Relaxed structures: Ca2CdI6

Sheets with different numbers of layers were taken from layered Ca2CdI6, stacked as in the bulk. Each sheet stands free in vacuum, and its atoms and in-plane lattice relaxed.

Ca2CdI6 (C2/m), relaxed in HSE06+D3 (VASP):
{"group": "C2/m", "cell": {"a": 16.27, "b": 4.424, "c": 10.506, "beta": 104.8}, "sites": [["Ca", "4i", 0.1652, 0.5, 0.3304], ["Cd", "2a", 0, 0, 0], ["I", "4i", 0.0254, 0, 0.295], ["I", "4i", 0.1307, 0.5, 0.0228], ["I", "4i", 0.1951, 0.5, 0.6381]]}

Ca2CdI6 (C2/m), relaxed in r2SCAN+D3(BJ)-ATM (our DFT code):
{"group": "C2/m", "cell": {"a": 16.019, "b": 4.397, "c": 10.39, "beta": 104.26}, "sites": [["Ca", "4i", 0.1651, 0.5, 0.3308], ["Cd", "2a", 0, 0, 0], ["I", "4i", 0.0235, 0, 0.2977], ["I", "4i", 0.1331, 0.5, 0.0216], ["I", "4i", 0.1934, 0.5, 0.64]]}

A sheet of Ca2CdI6 (C2/m), 1 layer, relaxed in HSE06+D3 (VASP):
9
Lattice="4.4254 0 0 -2.2127 11.531 0 0 0 16.6051" pbc="T T F"
I 0 2.46 6.544
I 2.213 6.406 6.515
I 0 10.351 6.59
Cd 0 0 8.303
Ca 2.213 3.808 8.3
Ca 0 7.723 8.305
I 2.213 1.18 10.015
I 0 5.125 10.09
I 2.213 9.071 10.061

A sheet of Ca2CdI6 (C2/m), 1 layer, relaxed in rVV10 (our DFT code):
9
Lattice="4.4147 0 0 -2.2073 11.4666 0 0 0 16.6051" pbc="T T F"
I 0 2.478 6.495
I 2.207 6.38 6.488
I 0 10.27 6.546
Cd 0 0 8.303
Ca 2.207 3.795 8.29
Ca 0 7.672 8.315
I 2.207 1.196 10.059
I 0 5.086 10.117
I 2.207 8.989 10.11

A sheet of Ca2CdI6 (C2/m), 1 layer, relaxed in r2SCAN+D3(BJ) (our DFT code):
9
Lattice="4.3972 0 0 -2.1986 11.4479 0 0 0 16.6051" pbc="T T F"
I 0 2.45 6.533
I 2.199 6.361 6.506
I 0 10.271 6.58
Cd 0 0 8.303
Ca 2.199 3.784 8.298
Ca 0 7.664 8.307
I 2.199 1.177 10.025
I 0 5.087 10.099
I 2.199 8.998 10.072

A sheet of Ca2CdI6 (C2/m), 1 layer, relaxed in r2SCAN+D3(BJ)-ATM (our DFT code):
9
Lattice="4.4 0 0 -2.2 11.4558 0 0 0 16.6051" pbc="T T F"
I 0 2.451 6.536
I 2.2 6.364 6.508
I 0 10.279 6.582
Cd 0 0 8.303
Ca 2.2 3.786 8.299
Ca 0 7.669 8.306
I 2.2 1.177 10.024
I 0 5.091 10.097
I 2.2 9.004 10.069

A sheet of Ca2CdI6 (C2/m), 2 layers, relaxed in HSE06+D3 (VASP):
18
Lattice="4.426 0 0 -2.213 11.5332 0 0 0 23.5083" pbc="T T F"
I 0 2.449 6.405
I 2.213 6.4 6.362
I 0 10.355 6.455
Ca 2.213 3.804 8.152
Ca 0 7.718 8.15
Cd 2.213 11.53 8.173
I 2.213 1.182 9.879
I 0 5.124 9.928
I 2.213 9.059 9.91
I 0 2.645 13.629
I 2.213 6.301 13.599
I 0 10.236 13.58
Cd 2.213 3.83 15.335
Ca 0 0.023 15.357
Ca 0 7.642 15.358
I 2.213 1.378 17.104
I 0 5.005 17.053
I 2.213 8.96 17.146

A sheet of Ca2CdI6 (C2/m), 2 layers, relaxed in rVV10 (our DFT code):
18
Lattice="4.4162 0 0 -2.2081 11.4686 0 0 0 23.5083" pbc="T T F"
I 0 2.464 6.484
I 2.208 6.385 6.459
I 0 10.288 6.557
Cd 0 0.004 8.326
Ca 2.208 3.796 8.26
Ca 0 7.671 8.288
I 2.208 1.218 10.073
I 0 5.087 10.077
I 2.208 8.972 10.1
I 0 2.588 13.435
I 2.208 6.303 13.408
I 0 10.187 13.432
Ca 0 0.01 15.249
Cd 2.208 3.802 15.182
Ca 0 7.603 15.22
I 2.208 1.341 17.024
I 0 4.986 16.951
I 2.208 8.89 17.049

A sheet of Ca2CdI6 (C2/m), 2 layers, relaxed in r2SCAN+D3(BJ) (our DFT code):
18
Lattice="4.3948 0 0 -2.1974 11.4395 0 0 0 23.5083" pbc="T T F"
I 2.197 6.356 6.436
I 0 2.438 6.477
I 0 10.272 6.538
Ca 2.197 3.78 8.231
Ca 0 7.655 8.239
Cd 0 0.001 8.268
I 2.197 1.187 9.983
I 0 5.082 10.019
I 2.197 8.977 10.013
I 0 2.609 13.525
I 2.197 6.258 13.495
I 0 10.153 13.489
Cd 2.197 3.795 15.241
Ca 0 0.016 15.278
Ca 0 7.58 15.269
I 2.197 1.358 17.031
I 0 4.964 16.971
I 2.197 8.88 17.072

A sheet of Ca2CdI6 (C2/m), 2 layers, relaxed in r2SCAN+D3(BJ)-ATM (our DFT code):
18
Lattice="4.3971 0 0 -2.1985 11.4463 0 0 0 23.5083" pbc="T T F"
I 2.199 6.356 6.413
I 0 2.438 6.451
I 0 10.273 6.509
Ca 2.199 3.779 8.207
Ca 0 7.657 8.214
Cd -2.199 11.444 8.237
I 2.199 1.182 9.955
I 0 5.083 9.997
I 2.199 8.982 9.987
I 2.199 6.263 13.521
I 0 10.162 13.512
I 0 2.616 13.553
Ca 0 0.019 15.301
Cd 2.199 3.8 15.272
Ca 0 7.588 15.294
I 0 4.971 16.999
I 2.199 1.36 17.057
I 2.199 8.888 17.096

A sheet of Ca2CdI6 (C2/m), 3 layers, relaxed in HSE06+D3 (VASP):
27
Lattice="4.4322 0 0 -2.2161 11.5471 0 0 0 30.4116" pbc="T T F"
I 2.216 6.407 6.315
I 0 2.449 6.363
I 0 10.372 6.414
Ca 2.216 3.808 8.104
Ca 0 7.728 8.098
Cd -2.216 11.545 8.133
I 2.216 1.186 9.832
I 0 5.132 9.872
I 2.216 9.069 9.855
I 0 10.242 13.436
I 0 2.65 13.499
I 2.216 6.296 13.465
Ca 0 0.017 15.202
Cd 2.216 3.832 15.206
Ca 0 7.646 15.209
I 2.216 1.367 16.947
I 0 5.013 16.913
I 2.216 8.968 16.976
I 0 2.531 20.539
I 2.216 6.478 20.58
I 0 10.141 20.557
Ca 2.216 3.855 22.307
Cd 0 7.665 22.279
Ca 2.216 11.482 22.314
I 0 5.214 24.048
I 2.216 8.838 23.998
I 2.216 1.256 24.097

A sheet of Ca2CdI6 (C2/m), 3 layers, relaxed in rVV10 (our DFT code):
27
Lattice="4.417 0 0 -2.2085 11.469 0 0 0 30.4116" pbc="T T F"
I 2.208 6.383 6.448
I 0 2.463 6.476
I 0 10.289 6.551
Ca 2.208 3.795 8.25
Cd 0 0.004 8.321
Ca 0 7.67 8.276
I 2.208 1.22 10.067
I 0 5.086 10.066
I 2.208 8.968 10.089
I 0 2.605 13.444
I 2.208 6.288 13.398
I 0 10.19 13.406
Ca 0 0.01 15.22
Cd 2.208 3.806 15.206
Ca 0 7.602 15.191
I 2.208 1.324 17.014
I 0 5.007 16.968
I 2.208 8.891 17.006
I 0 2.525 20.346
I 2.208 6.392 20.345
I 0 10.112 20.323
Cd 0 7.608 22.091
Ca 2.208 11.411 22.136
Ca 2.208 3.816 22.162
I 0 5.149 23.936
I 2.208 8.791 23.861
I 2.208 1.229 23.964

A sheet of Ca2CdI6 (C2/m), 3 layers, relaxed in r2SCAN+D3(BJ) (our DFT code):
27
Lattice="4.3954 0 0 -2.1977 11.4395 0 0 0 30.4116" pbc="T T F"
I 2.198 6.354 6.413
I 0 2.436 6.457
I 0 10.273 6.518
Cd 0 0.001 8.249
Ca 2.198 3.779 8.208
Ca 0 7.654 8.214
I 2.198 1.188 9.962
I 0 5.082 9.993
I 2.198 8.974 9.988
I 2.198 6.247 13.442
I 0 10.153 13.426
I 0 2.617 13.484
Ca 0 0.014 15.21
Cd 2.198 3.796 15.206
Ca 0 7.578 15.201
I 0 4.975 16.928
I 2.198 1.345 16.969
I 2.198 8.878 16.986
I 0 2.51 20.418
I 2.198 6.404 20.449
I 0 10.057 20.424
Ca 2.198 3.813 22.204
Cd 0 7.591 22.163
Ca 2.198 11.377 22.198
I 2.198 8.759 23.894
I 2.198 1.237 23.999
I 0 5.156 23.955

A sheet of Ca2CdI6 (C2/m), 3 layers, relaxed in r2SCAN+D3(BJ)-ATM (our DFT code):
27
Lattice="4.3989 0 0 -2.1994 11.45 0 0 0 30.4116" pbc="T T F"
I 2.199 6.357 6.347
I 0 2.437 6.388
I 0 10.277 6.447
Ca 2.199 3.779 8.141
Ca 0 7.658 8.147
Cd 2.199 11.448 8.174
I 2.199 1.183 9.891
I 0 5.084 9.929
I 2.199 8.982 9.92
I 2.199 6.252 13.44
I 0 10.162 13.422
I 0 2.62 13.483
Ca 0 0.014 15.21
Cd 2.199 3.799 15.206
Ca 0 7.585 15.202
I 0 4.979 16.929
I 2.199 1.347 16.972
I 2.199 8.887 16.99
I 0 2.515 20.483
I 2.199 6.416 20.521
I 0 10.067 20.492
Cd 0 7.601 22.237
Ca 2.199 3.82 22.27
Ca 2.199 11.391 22.264
I 0 5.162 24.024
I 2.199 8.772 23.965
I 2.199 1.242 24.065
